Relaxed structures: Pb4Zn2Se3Te3

Hydrostatic pressure was applied to Pb4Zn2Se3Te3. The atoms and the lattice relaxed at each pressure.

Pb4Zn2Se3Te3 (C2/m), unstable to distortion according to a learned potential, relaxed in PBEsol (GPAW):
{"group": "C2/m", "cell": {"a": 18.487, "b": 4.216, "c": 8.679, "beta": 102.56}, "sites": [["Pb", "4i", 0.0091, 0.5, 0.7464], ["Pb", "4i", 0.1654, 0, 0.5662], ["Se", "2c", 0, 0, 0.5], ["Se", "4i", 0.1802, 0.5, 0.8677], ["Te", "2a", 0, 0, 0], ["Te", "4i", 0.1636, 0.5, 0.2989], ["Zn", "4i", 0.1755, 0, 0.0382]]}

Pb4Zn2Se3Te3 (C2/m), unstable to distortion according to a learned potential, relaxed in SOGGA (VASP):
{"group": "C2/m", "cell": {"a": 18.409, "b": 4.195, "c": 8.593, "beta": 102.55}, "sites": [["Pb", "4i", 0.0106, 0.5, 0.7462], ["Pb", "4i", 0.1661, 0, 0.5719], ["Se", "2c", 0, 0, 0.5], ["Se", "4i", 0.1805, 0.5, 0.8673], ["Te", "2a", 0, 0, 0], ["Te", "4i", 0.1629, 0.5, 0.2953], ["Zn", "4i", 0.174, 0, 0.046]]}

Pb4Zn2Se3Te3 (C2/m), at 1.5 GPa, relaxed in r2SCAN (VASP):
{"group": "C2/m", "cell": {"a": 18.535, "b": 4.242, "c": 8.846, "beta": 102.02}, "sites": [["Pb", "4i", 0.0072, 0.5, 0.7463], ["Pb", "4i", 0.1641, 0, 0.5603], ["Se", "2c", 0, 0, 0.5], ["Se", "4i", 0.1813, 0.5, 0.868], ["Te", "2a", 0, 0, 0], ["Te", "4i", 0.1641, 0.5, 0.3061], ["Zn", "4i", 0.1775, 0, 0.0234]]}

Pb4Zn2Se3Te3 (C2/m), at 1.5 GPa, relaxed in PBEsol (GPAW):
{"group": "C2/m", "cell": {"a": 18.323, "b": 4.174, "c": 8.525, "beta": 102.56}, "sites": [["Pb", "4i", 0.0109, 0.5, 0.7464], ["Pb", "4i", 0.1663, 0, 0.5757], ["Se", "2c", 0, 0, 0.5], ["Se", "4i", 0.1802, 0.5, 0.8672], ["Te", "2a", 0, 0, 0], ["Te", "4i", 0.1628, 0.5, 0.2957], ["Zn", "4i", 0.1733, 0, 0.0512]]}

Pb4Zn2Se3Te3 (C2/m), at 1.5 GPa, relaxed in SOGGA (VASP):
{"group": "C2/m", "cell": {"a": 18.235, "b": 4.159, "c": 8.483, "beta": 102.44}, "sites": [["Pb", "4i", 0.012, 0.5, 0.7461], ["Pb", "4i", 0.1667, 0, 0.5776], ["Se", "2c", 0, 0, 0.5], ["Se", "4i", 0.1809, 0.5, 0.8667], ["Te", "2a", 0, 0, 0], ["Te", "4i", 0.1621, 0.5, 0.2936], ["Zn", "4i", 0.172, 0, 0.0525]]}

Pb4Zn2Se3Te3 (C2/m), at 3 GPa, relaxed in r2SCAN (VASP):
{"group": "C2/m", "cell": {"a": 18.408, "b": 4.195, "c": 8.638, "beta": 102.16}, "sites": [["Pb", "4i", 0.0094, 0.5, 0.7464], ["Pb", "4i", 0.1654, 0, 0.571], ["Se", "2c", 0, 0, 0.5], ["Se", "4i", 0.1802, 0.5, 0.8686], ["Te", "2a", 0, 0, 0], ["Te", "4i", 0.1636, 0.5, 0.301], ["Zn", "4i", 0.175, 0, 0.0424]]}

Pb4Zn2Se3Te3 (C2/m), at 3 GPa, relaxed in PBEsol (GPAW):
{"group": "C2/m", "cell": {"a": 18.162, "b": 4.14, "c": 8.44, "beta": 102.42}, "sites": [["Pb", "4i", 0.0121, 0.5, 0.7462], ["Pb", "4i", 0.1669, 0, 0.5804], ["Se", "2c", 0, 0, 0.5], ["Se", "4i", 0.1807, 0.5, 0.8668], ["Te", "2a", 0, 0, 0], ["Te", "4i", 0.1621, 0.5, 0.2948], ["Zn", "4i", 0.1716, 0, 0.0562]]}

Pb4Zn2Se3Te3 (C2/m), at 3 GPa, relaxed in SOGGA (VASP):
{"group": "C2/m", "cell": {"a": 18.077, "b": 4.124, "c": 8.411, "beta": 102.25}, "sites": [["Pb", "4i", 0.0132, 0.5, 0.7459], ["Pb", "4i", 0.1672, 0, 0.5806], ["Se", "2c", 0, 0, 0.5], ["Se", "4i", 0.1814, 0.5, 0.8665], ["Te", "2a", 0, 0, 0], ["Te", "4i", 0.1614, 0.5, 0.293], ["Zn", "4i", 0.1706, 0, 0.0554]]}

Pb4Zn2Se3Te3 (C2/m), at 4.5 GPa, relaxed in r2SCAN (VASP):
{"group": "C2/m", "cell": {"a": 18.278, "b": 4.162, "c": 8.514, "beta": 102.17}, "sites": [["Pb", "4i", 0.0108, 0.5, 0.7465], ["Pb", "4i", 0.1661, 0, 0.5803], ["Se", "2c", 0, 0, 0.5], ["Se", "4i", 0.1801, 0.5, 0.8685], ["Te", "2a", 0, 0, 0], ["Te", "4i", 0.163, 0.5, 0.2994], ["Zn", "4i", 0.1738, 0, 0.0558]]}

Pb4Zn2Se3Te3 (C2/m), at 4.5 GPa, relaxed in PBEsol (GPAW):
{"group": "C2/m", "cell": {"a": 18.012, "b": 4.109, "c": 8.375, "beta": 102.24}, "sites": [["Pb", "4i", 0.0131, 0.5, 0.7461], ["Pb", "4i", 0.1672, 0, 0.5823], ["Se", "2c", 0, 0, 0.5], ["Se", "4i", 0.1812, 0.5, 0.8666], ["Te", "2a", 0, 0, 0], ["Te", "4i", 0.1615, 0.5, 0.2942], ["Zn", "4i", 0.1703, 0, 0.0578]]}

Pb4Zn2Se3Te3 (C2/m), at 4.5 GPa, relaxed in SOGGA (VASP):
{"group": "C2/m", "cell": {"a": 17.923, "b": 4.095, "c": 8.349, "beta": 102.01}, "sites": [["Pb", "4i", 0.0142, 0.5, 0.7457], ["Pb", "4i", 0.1676, 0, 0.5816], ["Se", "2c", 0, 0, 0.5], ["Se", "4i", 0.1821, 0.5, 0.8661], ["Te", "2a", 0, 0, 0], ["Te", "4i", 0.1608, 0.5, 0.2922], ["Zn", "4i", 0.1692, 0, 0.0556]]}

Pb4Zn2Se3Te3 (C2/m), at 6 GPa, relaxed in r2SCAN (VASP):
{"group": "C2/m", "cell": {"a": 18.132, "b": 4.134, "c": 8.448, "beta": 102.05}, "sites": [["Pb", "4i", 0.0117, 0.5, 0.7462], ["Pb", "4i", 0.1665, 0, 0.582], ["Se", "2c", 0, 0, 0.5], ["Se", "4i", 0.1805, 0.5, 0.8677], ["Te", "2a", 0, 0, 0], ["Te", "4i", 0.1625, 0.5, 0.2981], ["Zn", "4i", 0.1721, 0, 0.0568]]}

Pb4Zn2Se3Te3 (C2/m), at 6 GPa, relaxed in PBEsol (GPAW):
{"group": "C2/m", "cell": {"a": 17.874, "b": 4.083, "c": 8.316, "beta": 102.03}, "sites": [["Pb", "4i", 0.014, 0.5, 0.7459], ["Pb", "4i", 0.1675, 0, 0.5832], ["Se", "2c", 0, 0, 0.5], ["Se", "4i", 0.1818, 0.5, 0.8664], ["Te", "2a", 0, 0, 0], ["Te", "4i", 0.161, 0.5, 0.2938], ["Zn", "4i", 0.1692, 0, 0.0583]]}

Pb4Zn2Se3Te3 (C2/m), at 6 GPa, relaxed in SOGGA (VASP):
{"group": "C2/m", "cell": {"a": 17.782, "b": 4.07, "c": 8.292, "beta": 101.74}, "sites": [["Pb", "4i", 0.0151, 0.5, 0.7455], ["Pb", "4i", 0.1679, 0, 0.5818], ["Se", "2c", 0, 0, 0.5], ["Se", "4i", 0.1827, 0.5, 0.8657], ["Te", "2a", 0, 0, 0], ["Te", "4i", 0.1603, 0.5, 0.2914], ["Zn", "4i", 0.1682, 0, 0.0553]]}
